Relaxed structures: Al2SiO5

In Al2SiO5, one Al atom in 8 (site 3 of 4) was replaced by Ge, Cd or Pb. All runs used one cell of 32 atoms, in which the atoms and the lattice relaxed.

Ge substituting for Al (site 3 of 4) in Al2SiO5 (P-1), 1 in 8, spin-polarized, relaxed in r2SCAN (VASP):
32
Lattice="5.6434 0.0085 0.0335 1.4015 7.0498 0.0142 0.0496 2.2293 7.612" pbc="T T T"
O 0.784 2.139 0.504
O 3.434 2.153 0.465
Si 4.988 5.127 0.562
Al 4.894 0.98 0.665
O 2.005 6.629 1.127
O 5.005 6.65 1.191
O 4.964 4.027 1.794
O 2.103 4.129 2.117
Al 0.705 2.769 2.293
Al 3.53 2.945 2.272
O 4.807 1.574 2.417
Si 2.064 5.734 2.505
O 2.214 1.705 2.823
Al 4.835 7.226 2.935
O 3.383 6.082 3.401
O 6.348 6.102 3.369
O 0.646 3.151 4.154
O 3.65 3.186 4.237
Al 2.179 2.114 4.676
O 4.801 7.611 4.774
Si 4.987 3.506 5.119
Ge 6.366 6.53 5.342
O 2.37 7.77 5.269
Al 3.558 6.332 5.381
O 4.899 5.094 5.534
O 2.233 5.202 5.914
O 2.081 2.664 6.471
O 5.13 2.677 6.533
Al 2.271 8.322 7.022
Si 2.154 4.154 7.169
O 3.726 7.13 7.235
O 6.396 7.189 7.286

Ge substituting for Al (site 3 of 4) in Al2SiO5 (P-1), 1 in 8, spin-polarized, relaxed in PBEsol (VASP):
32
Lattice="5.6589 0.0079 0.0299 1.4046 7.0683 0.0141 0.0445 2.2361 7.6317" pbc="T T T"
O 0.779 2.149 0.501
O 3.444 2.165 0.461
Si 5.001 5.142 0.564
Al 4.906 0.981 0.662
O 2.013 6.655 1.127
O 5.013 6.675 1.189
O 4.977 4.038 1.802
O 2.105 4.138 2.116
Al 0.704 2.779 2.298
Al 3.537 2.955 2.273
O 4.819 1.578 2.421
Si 2.067 5.75 2.509
O 2.217 1.71 2.826
Al 4.848 7.247 2.944
O 3.396 6.095 3.411
O 6.36 6.114 3.376
O 0.648 3.161 4.164
O 3.657 3.199 4.241
Al 2.184 2.125 4.684
O 4.806 7.636 4.796
Si 4.998 3.514 5.132
O 2.367 7.779 5.273
Al 3.569 6.348 5.394
Ge 6.388 6.542 5.361
O 4.911 5.109 5.565
O 2.224 5.218 5.911
O 2.084 2.668 6.483
O 5.144 2.671 6.547
Al 2.272 8.342 7.039
Si 2.152 4.166 7.182
O 3.726 7.145 7.252
O 6.414 7.2 7.307

Cd substituting for Al (site 3 of 4) in Al2SiO5 (P-1), 1 in 8, spin-polarized, relaxed in r2SCAN (VASP):
32
Lattice="5.6903 0.0291 0.0647 1.4391 7.1032 0.028 0.1005 2.2512 7.6615" pbc="T T T"
O 0.81 2.155 0.517
O 3.476 2.166 0.499
Si 5.072 5.193 0.615
Al 4.953 1.006 0.694
O 2.075 6.702 1.147
O 5.064 6.729 1.224
O 5.022 4.071 1.834
O 2.152 4.172 2.151
Al 0.726 2.798 2.308
Al 3.582 2.98 2.302
O 4.861 1.611 2.444
Si 2.098 5.786 2.519
O 2.249 1.748 2.843
Al 4.878 7.293 2.965
O 6.382 6.159 3.329
O 3.403 6.15 3.437
O 0.663 3.169 4.18
O 3.712 3.193 4.281
Al 2.213 2.183 4.709
O 4.802 7.695 4.795
Si 5.042 3.524 5.182
O 2.542 7.871 5.344
Al 3.65 6.365 5.443
Cd 6.489 6.575 5.442
O 4.909 5.085 5.596
O 2.359 5.233 6.006
O 2.152 2.712 6.526
O 5.229 2.705 6.604
Al 2.407 8.402 7.1
Si 2.246 4.188 7.249
O 3.878 7.212 7.312
O 6.583 7.306 7.473

Cd substituting for Al (site 3 of 4) in Al2SiO5 (P-1), 1 in 8, spin-polarized, relaxed in PBEsol (VASP):
32
Lattice="5.7048 0.0278 0.0604 1.4411 7.1193 0.0267 0.0941 2.2562 7.6803" pbc="T T T"
O 0.806 2.162 0.517
O 3.486 2.176 0.498
Si 5.083 5.203 0.612
Al 4.964 1.008 0.691
O 2.077 6.723 1.147
O 5.072 6.75 1.221
O 5.034 4.08 1.839
O 2.152 4.178 2.152
Al 0.726 2.805 2.314
Al 3.588 2.989 2.307
O 4.872 1.614 2.449
Si 2.099 5.799 2.525
O 2.251 1.75 2.846
Al 4.89 7.314 2.972
O 6.39 6.169 3.337
O 3.413 6.162 3.444
O 0.667 3.176 4.189
O 3.717 3.203 4.285
Al 2.218 2.179 4.72
O 4.816 7.716 4.804
Si 5.054 3.53 5.191
Al 3.655 6.387 5.449
O 2.53 7.885 5.352
Cd 6.498 6.586 5.451
O 4.92 5.099 5.615
O 2.357 5.242 6.008
O 2.154 2.711 6.54
O 5.239 2.704 6.618
Al 2.401 8.418 7.113
Si 2.242 4.196 7.263
O 3.875 7.223 7.324
O 6.596 7.313 7.486

Pb substituting for Al (site 3 of 4) in Al2SiO5 (P-1), 1 in 8, spin-polarized, relaxed in r2SCAN (VASP):
32
Lattice="5.757 0.0336 0.1197 1.4606 7.129 0.0769 0.1745 2.2969 7.7772" pbc="T T T"
O 0.842 2.188 0.518
O 3.521 2.187 0.53
Al 5.031 1.04 0.721
Si 5.181 5.254 0.801
O 2.139 6.777 1.219
O 5.177 6.804 1.353
O 5.112 4.102 1.989
O 2.203 4.213 2.24
Al 0.76 2.811 2.353
Al 3.635 3.016 2.373
O 4.926 1.647 2.487
Si 2.13 5.836 2.573
O 2.292 1.788 2.889
Al 5.018 7.389 3.056
O 3.45 6.199 3.484
O 6.517 6.23 3.479
O 0.679 3.129 4.253
O 3.777 3.173 4.386
Al 2.256 2.166 4.796
O 4.846 7.735 4.846
Si 5.11 3.505 5.291
Al 3.666 6.355 5.326
O 4.939 5.097 5.607
O 2.626 7.89 5.579
Pb 6.523 6.671 5.753
O 2.468 5.255 6.118
O 2.23 2.751 6.644
O 5.32 2.776 6.749
Al 2.632 8.425 7.339
Si 2.372 4.222 7.386
O 4.087 7.331 7.602
O 6.805 7.393 7.839

Pb substituting for Al (site 3 of 4) in Al2SiO5 (P-1), 1 in 8, spin-polarized, relaxed in PBEsol (VASP):
32
Lattice="5.7766 0.0338 0.092 1.466 7.1463 0.0441 0.1388 2.2746 7.7385" pbc="T T T"
O 0.843 2.183 0.518
O 3.541 2.182 0.533
Al 5.041 1.026 0.721
Si 5.168 5.248 0.693
O 2.139 6.782 1.177
O 5.138 6.805 1.266
O 5.104 4.102 1.901
O 2.206 4.2 2.191
Al 0.75 2.821 2.33
Al 3.647 3.004 2.342
O 4.946 1.636 2.475
Si 2.13 5.828 2.534
O 2.287 1.781 2.872
Al 4.948 7.361 3
O 6.479 6.188 3.347
O 3.433 6.208 3.481
O 0.679 3.168 4.227
O 3.786 3.188 4.341
Al 2.263 2.178 4.761
O 4.871 7.754 4.816
Si 5.122 3.512 5.253
Al 3.718 6.425 5.457
O 2.602 7.93 5.471
O 4.957 5.099 5.643
Pb 6.595 6.621 5.564
O 2.49 5.243 6.089
O 2.216 2.733 6.6
O 5.342 2.738 6.703
Al 2.533 8.462 7.228
Si 2.348 4.202 7.352
O 4.026 7.286 7.425
O 6.757 7.379 7.684
